Relaxed structures: AgAlO2

In AgAlO2, a fraction x of the Ag atoms was replaced by Au. Every composition used one cell of 16 atoms with 4 of these sites, and the atoms and the lattice relaxed.

AgAlO2 (P63/mmc), relaxed in r2SCAN (VASP):
{"group": "P6_3/mmc", "cell": {"a": 2.879, "c": 12.253}, "sites": [["Ag", "2c", "1/3", "2/3", 0.25], ["Al", "2a", 0, 0, 0], ["O", "4f", "1/3", "2/3", 0.0778]]}

Ag3AuAl4O8 (Imm2), relaxed in PBEsol (VASP):
{"group": "Imm2", "cell": {"a": 2.887, "b": 24.366, "c": 4.997}, "sites": [["Ag", "2a", 0, 0, 0.6665], ["Ag", "4d", 0, 0.2496, 0.3333], ["Al", "4d", 0, 0.1252, 0.9981], ["Al", "4d", 0, 0.3751, 0.0021], ["Au", "2b", 0, 0.5, 0.6662], ["O", "4d", 0, 0.0869, 0.6672], ["O", "4d", 0, 0.1639, 0.3311], ["O", "4d", 0, 0.3353, 0.3357], ["O", "4d", 0, 0.4151, 0.6662]]}

AgAuAl2O4 (C2/m), relaxed in PBEsol (VASP):
{"group": "C2/m", "cell": {"a": 24.863, "b": 2.891, "c": 5.001, "beta": 101.45}, "sites": [["Ag", "4i", 0.1246, 0.5, 0.9581], ["Al", "2a", 0, 0, 0], ["Al", "2d", 0, 0.5, 0.5], ["Al", "4i", 0.2498, 0, 0.2457], ["Au", "4i", 0.1254, 0, 0.4592], ["O", "4i", 0.0377, 0.5, 0.8676], ["O", "4i", 0.0405, 0, 0.3761], ["O", "4i", 0.2103, 0, 0.5425], ["O", "4i", 0.2115, 0.5, 0.0474]]}

AgAu3Al4O8 (Imm2), relaxed in PBEsol (VASP):
{"group": "Imm2", "cell": {"a": 2.894, "b": 24.364, "c": 5.01}, "sites": [["Ag", "2b", 0, 0.5, 0.3335], ["Al", "4d", 0, 0.1249, 0.9979], ["Al", "4d", 0, 0.3749, 0.002], ["Au", "2a", 0, 0, 0.3338], ["Au", "4d", 0, 0.2504, 0.6666], ["O", "4d", 0, 0.0849, 0.3338], ["O", "4d", 0, 0.1643, 0.6642], ["O", "4d", 0, 0.3366, 0.669], ["O", "4d", 0, 0.4131, 0.3328]]}

AuAlO2 (P63/mmc), relaxed in r2SCAN (VASP):
{"group": "P6_3/mmc", "cell": {"a": 2.899, "c": 12.227}, "sites": [["Al", "2a", 0, 0, 0], ["Au", "2c", "1/3", "2/3", 0.25], ["O", "4f", "1/3", "2/3", 0.077]]}
